Relaxed structures: ScCu

One point defect at a time was put into ScCu: Sc vacancy; Sc-on-Cu antisite. The perfect cell has 32 atoms. Its lattice was held, and the atoms relaxed.

A neutral Sc vacancy in ScCu (Pm-3m), 32-atom cell, relaxed in PBE (VASP):
{"group": "Fm-3m", "cell": {"a": 13.048}, "sites": [["Cu", "32f", 0.1231, 0.1231, 0.1231], ["Cu", "32f", 0.1304, 0.1304, 0.3696], ["Sc", "4a", 0, 0, 0], ["Sc", "8c", 0.25, 0.25, 0.25], ["Sc", "24d", 0, 0.25, 0.25], ["Sc", "24e", 0, 0, 0.2599]]}

A neutral Sc-on-Cu antisite in ScCu (Pm-3m), 32-atom cell, relaxed in PBE (VASP):
{"group": "Fm-3m", "cell": {"a": 13.048}, "sites": [["Cu", "4b", 0, 0, 0.5], ["Cu", "8c", 0.25, 0.25, 0.25], ["Cu", "24d", 0, 0.25, 0.25], ["Cu", "24e", 0, 0, 0.2398], ["Sc", "4a", 0, 0, 0], ["Sc", "32f", 0.1228, 0.1228, 0.3772], ["Sc", "32f", 0.1307, 0.1307, 0.1307]]}
